Relaxed structures: Fe3Co4Pt2Ni

One point defect at a time was put into Fe3Co4Pt2Ni: Pt-on-Fe antisite (site 2 of 3); Co vacancy (site 4 of 4); Ni vacancy. The perfect cell has 40 atoms. Its lattice was held, and the atoms relaxed.

Fe3Co4Pt2Ni (P4mm), spin-polarized, relaxed in r2SCAN:
{"group": "P4mm", "cell": {"a": 2.809, "c": 15.388}, "sites": [["Co", "1b", 0.5, 0.5, 0.0745], ["Co", "1b", 0.5, 0.5, 0.3014], ["Co", "1b", 0.5, 0.5, 0.7062], ["Co", "1b", 0.5, 0.5, 0.8911], ["Fe", "1a", 0, 0, 0.6131], ["Fe", "1a", 0, 0, 0.7999], ["Fe", "1a", 0, 0, 0.9864], ["Ni", "1b", 0.5, 0.5, 0.5273], ["Pt", "1a", 0, 0, 0.187], ["Pt", "1a", 0, 0, 0.4133]]}

Fe3Co4Pt2Ni (P4mm), spin-polarized, relaxed in PBEsol:
{"group": "P4mm", "cell": {"a": 2.753, "c": 15.521}, "sites": [["Co", "1b", 0.5, 0.5, 0.0726], ["Co", "1b", 0.5, 0.5, 0.3006], ["Co", "1b", 0.5, 0.5, 0.708], ["Co", "1b", 0.5, 0.5, 0.8922], ["Fe", "1a", 0, 0, 0.6161], ["Fe", "1a", 0, 0, 0.8006], ["Fe", "1a", 0, 0, 0.9853], ["Ni", "1b", 0.5, 0.5, 0.5262], ["Pt", "1a", 0, 0, 0.1874], ["Pt", "1a", 0, 0, 0.4109]]}

A neutral Pt-on-Fe antisite (site 2 of 3) in Fe3Co4Pt2Ni (P4mm), 40-atom cell, spin-polarized, relaxed in r2SCAN:
{"group": "I4mm", "cell": {"a": 5.617, "c": 30.776}, "sites": [["Co", "8c", 0.2288, 0.2288, 0.849], ["Co", "8c", 0.2401, 0.2401, 0.649], ["Co", "8c", 0.2455, 0.2455, 0.5524], ["Co", "8c", 0.2467, 0.2467, 0.4614], ["Fe", "2a", 0, 0, 0.0055], ["Fe", "2a", 0, 0, 0.1894], ["Fe", "2a", 0, 0, 0.5057], ["Fe", "2a", 0, 0, 0.5995], ["Fe", "2a", 0, 0, 0.6988], ["Fe", "4b", 0, 0.5, 0.0056], ["Fe", "4b", 0, 0.5, 0.1001], ["Fe", "4b", 0, 0.5, 0.195], ["Ni", "8c", 0.2314, 0.2314, 0.238], ["Pt", "2a", 0, 0, 0.1011], ["Pt", "2a", 0, 0, 0.3013], ["Pt", "2a", 0, 0, 0.402], ["Pt", "2a", 0, 0, 0.7886], ["Pt", "2a", 0, 0, 0.909], ["Pt", "4b", 0, 0.5, 0.294], ["Pt", "4b", 0, 0.5, 0.4053]]}

A neutral Pt-on-Fe antisite (site 2 of 3) in Fe3Co4Pt2Ni (P4mm), 40-atom cell, spin-polarized, relaxed in PBEsol:
{"group": "I4mm", "cell": {"a": 5.506, "c": 31.041}, "sites": [["Co", "8c", 0.2276, 0.2276, 0.8492], ["Co", "8c", 0.2345, 0.2345, 0.6495], ["Co", "8c", 0.2393, 0.2393, 0.4619], ["Co", "8c", 0.2486, 0.2486, 0.5515], ["Fe", "2a", 0, 0, 0.0035], ["Fe", "2a", 0, 0, 0.1873], ["Fe", "2a", 0, 0, 0.5079], ["Fe", "2a", 0, 0, 0.5983], ["Fe", "2a", 0, 0, 0.7006], ["Fe", "4b", 0, 0.5, 0.0056], ["Fe", "4b", 0, 0.5, 0.1001], ["Fe", "4b", 0, 0.5, 0.1941], ["Ni", "8c", 0.2291, 0.2291, 0.2382], ["Pt", "2a", 0, 0, 0.1024], ["Pt", "2a", 0, 0, 0.3013], ["Pt", "2a", 0, 0, 0.4005], ["Pt", "2a", 0, 0, 0.7886], ["Pt", "2a", 0, 0, 0.9094], ["Pt", "4b", 0, 0.5, 0.2946], ["Pt", "4b", 0, 0.5, 0.405]]}

A neutral Co vacancy (site 4 of 4) in Fe3Co4Pt2Ni (P4mm), 40-atom cell, spin-polarized, relaxed in r2SCAN (doubtful: the result may have an error that comes from the set-up or the analysis):
{"group": "I4mm", "cell": {"a": 5.617, "c": 30.776}, "sites": [["Co", "2a", 0, 0, 0.1025], ["Co", "2a", 0, 0, 0.2123], ["Co", "2a", 0, 0, 0.3023], ["Co", "2a", 0, 0, 0.3962], ["Co", "2a", 0, 0, 0.6003], ["Co", "2a", 0, 0, 0.8038], ["Co", "2a", 0, 0, 0.8964], ["Co", "4b", 0, 0.5, 0.101], ["Co", "4b", 0, 0.5, 0.2119], ["Co", "4b", 0, 0.5, 0.3031], ["Co", "4b", 0, 0.5, 0.3964], ["Fe", "8c", 0.2438, 0.2438, 0.7546], ["Fe", "8c", 0.2492, 0.2492, 0.3489], ["Fe", "8c", 0.2499, 0.2499, 0.4432], ["Ni", "2a", 0, 0, 0.4871], ["Ni", "2a", 0, 0, 0.9869], ["Ni", "4b", 0, 0.5, 0.4871], ["Pt", "8c", 0.2448, 0.2448, 0.6582], ["Pt", "8c", 0.2493, 0.2493, 0.0448]]}

A neutral Co vacancy (site 4 of 4) in Fe3Co4Pt2Ni (P4mm), 40-atom cell, spin-polarized, relaxed in PBEsol (doubtful: the result may have an error that comes from the set-up or the analysis):
{"group": "I4mm", "cell": {"a": 5.506, "c": 31.041}, "sites": [["Co", "2a", 0, 0, 0.1025], ["Co", "2a", 0, 0, 0.2136], ["Co", "2a", 0, 0, 0.3008], ["Co", "2a", 0, 0, 0.3953], ["Co", "2a", 0, 0, 0.6015], ["Co", "2a", 0, 0, 0.8034], ["Co", "2a", 0, 0, 0.895], ["Co", "4b", 0, 0.5, 0.1014], ["Co", "4b", 0, 0.5, 0.2136], ["Co", "4b", 0, 0.5, 0.3025], ["Co", "4b", 0, 0.5, 0.3952], ["Fe", "8c", 0.2423, 0.2423, 0.7549], ["Fe", "8c", 0.2489, 0.2489, 0.3485], ["Fe", "8c", 0.2499, 0.2499, 0.9418], ["Ni", "2a", 0, 0, 0.4878], ["Ni", "2a", 0, 0, 0.9877], ["Ni", "4b", 0, 0.5, 0.4876], ["Pt", "8c", 0.2468, 0.2468, 0.6584], ["Pt", "8c", 0.2497, 0.2497, 0.0459]]}

A neutral Ni vacancy in Fe3Co4Pt2Ni (P4mm), 40-atom cell, spin-polarized, relaxed in r2SCAN (doubtful: the result may have an error that comes from the set-up or the analysis):
{"group": "I4mm", "cell": {"a": 5.617, "c": 30.776}, "sites": [["Co", "2a", 0, 0, 0.0963], ["Co", "2a", 0, 0, 0.2124], ["Co", "2a", 0, 0, 0.3049], ["Co", "2a", 0, 0, 0.3973], ["Co", "2a", 0, 0, 0.5982], ["Co", "2a", 0, 0, 0.7123], ["Co", "2a", 0, 0, 0.8049], ["Co", "2a", 0, 0, 0.8992], ["Co", "4b", 0, 0.5, 0.0979], ["Co", "4b", 0, 0.5, 0.2118], ["Co", "4b", 0, 0.5, 0.3048], ["Co", "4b", 0, 0.5, 0.3981], ["Fe", "8c", 0.2431, 0.2431, 0.4457], ["Fe", "8c", 0.2491, 0.2491, 0.8512], ["Fe", "8c", 0.25, 0.25, 0.7569], ["Ni", "2a", 0, 0, 0.9868], ["Ni", "4b", 0, 0.5, 0.4866], ["Pt", "8c", 0.2455, 0.2455, 0.5416], ["Pt", "8c", 0.2493, 0.2493, 0.1553]]}

A neutral Ni vacancy in Fe3Co4Pt2Ni (P4mm), 40-atom cell, spin-polarized, relaxed in PBEsol (doubtful: the result may have an error that comes from the set-up or the analysis):
{"group": "I4mm", "cell": {"a": 5.506, "c": 31.041}, "sites": [["Co", "2a", 0, 0, 0.0971], ["Co", "2a", 0, 0, 0.2132], ["Co", "2a", 0, 0, 0.3046], ["Co", "2a", 0, 0, 0.3963], ["Co", "2a", 0, 0, 0.5979], ["Co", "2a", 0, 0, 0.7132], ["Co", "2a", 0, 0, 0.8043], ["Co", "2a", 0, 0, 0.8998], ["Co", "4b", 0, 0.5, 0.0981], ["Co", "4b", 0, 0.5, 0.2132], ["Co", "4b", 0, 0.5, 0.3045], ["Co", "4b", 0, 0.5, 0.3977], ["Fe", "8c", 0.2413, 0.2413, 0.4446], ["Fe", "8c", 0.2487, 0.2487, 0.851], ["Fe", "8c", 0.2499, 0.2499, 0.2574], ["Ni", "2a", 0, 0, 0.9865], ["Ni", "4b", 0, 0.5, 0.4864], ["Pt", "8c", 0.2471, 0.2471, 0.5421], ["Pt", "8c", 0.2498, 0.2498, 0.155]]}
